K2MnHgF6 (I4/mmm)

The starting structure is Materials Project mp-1111955.

Method
VASP relaxed the atoms and the lattice in PBE+U, with PBE PAW potentials (F, K_sv, Mn_pv, Hg), a 520 eV cutoff, Gaussian smearing of 0.05 eV, U = 3.9 eV on Mn d and 4×4×3 k-points along the computed cell's own vectors. r2SCAN was run once at that geometry, with no U, from the same starting spins. The spins are collinear and spin–orbit coupling is left out, so no moment has an orbital part. An atom's moment is the part within a sphere round it, so the atoms' moments needn't add up to the cell's. In a test, such moments on V to Ni lay typically 0.2 to 0.4 μB from measured ordered moments. In a test, a search of spin orders like the one below ended with antiparallel spins for three in four known antiferromagnets, and with parallel ones for seven in eight ferromagnets.

Computing times, on virtual CPUs of a shared Intel Xeon server
Method | k-points | Work | Runs | Total CPU time
PBE+U (VASP) | 4×4×3 | 1 cell of 20 atoms, relaxed | 8 | 2.8 h
r2SCAN (VASP) | 4×4×3 | 1 cell of 20 atoms, fixed geometry | 1 | 68 min
A total includes any relaxation, mostly from another method's geometry, and further runs for band edges, spin states, other properties or references, whose cells and meshes can differ.

A machine-learned potential finds that the relaxed structure, once disturbed, distorts and gains about 20 meV per atom or more. The relaxed crystal lies within 0.1 Å of the higher symmetry Fm-3m. In a test of crystals so near a higher symmetry, about one in twenty had stopped over 1 meV per atom short of its minimum. The PBE+U formation energy is against the pure elements, each relaxed by the same method but with no U on Mn. It includes the fitted corrections of Wang et al. (2021) that the Materials Project uses: −0.462 eV for each F and −1.668 eV for each Mn. In a test on known compounds, such values lay typically 0.05 eV per atom from measured enthalpies, and over 0.18 in one case of ten. It doesn't show whether the crystal is stable against other compounds.

Structure
The crystal is tetragonal (I4/mmm). Its 20-atom cell in POSCAR format:
K2MnHgF6
1.0
0 4.4279 -4.4279
0 -4.4279 -4.4279
-8.8406 0 0
F K Mn Hg
12 4 2 2
Direct
0.2624 0.2624 0.5
0 0 0.2377
0.7376 0.7376 0.5
0.7376 0.2624 0.5
0.2624 0.7376 0.5
0 0 0.7623
0.7624 0.7624 0
0.5 0.5 0.7377
0.2376 0.2376 0
0.2376 0.7624 0
0.7624 0.2376 0
0.5 0.5 0.2623
0 0.5 0.75
0 0.5 0.25
0.5 0 0.25
0.5 0 0.75
0 0 0
0.5 0.5 0.5
0 0 0.5
0.5 0.5 0

Spin moments in μB, in the same order of atoms:
PBE+U: −0.01 0.00 −0.01 −0.01 −0.01 0.00 0.01 0.00 0.01 0.01 0.01 0.00 0.00 0.00 0.00 0.00 4.62 −4.62 −0.02 0.02
r2SCAN: −0.02 0.01 −0.02 −0.02 −0.02 0.01 0.02 −0.01 0.02 0.02 0.02 −0.01 0.00 0.00 0.00 0.00 4.52 −4.52 −0.02 0.02

Results
Net spin moment of the 20-atom cell: PBE+U gives 0.00 μB, r2SCAN gives 0.00 μB
Formation energy: PBE+U gives −2.625 eV/atom
Volume: PBE+U gives 17.33 Å³ per atom

In PBE+U the state given has antiparallel spins that cancel, and a gap at the computed k-points. Its spins started with sizes of 5 μB on Mn. The cell was doubled to hold this order. The crystal was first relaxed from a start with parallel spins, and two other patterns of signs were then tried at that geometry. The lower lay 17 meV per atom of Mn below the first state, so it was relaxed in its turn and is the one given. The first had parallel spins, with a net moment of 10.00 μB for this cell. An order that wasn't tried may lie lower. The relaxation kept the symmetry of the atoms and their starting spins. Any distortions of under 0.02 Å were then averaged out. The crystal started in the space group Fm-3m and ended in I4/mmm. That change may belong to this one state at 0 K, and need not be seen in a sample.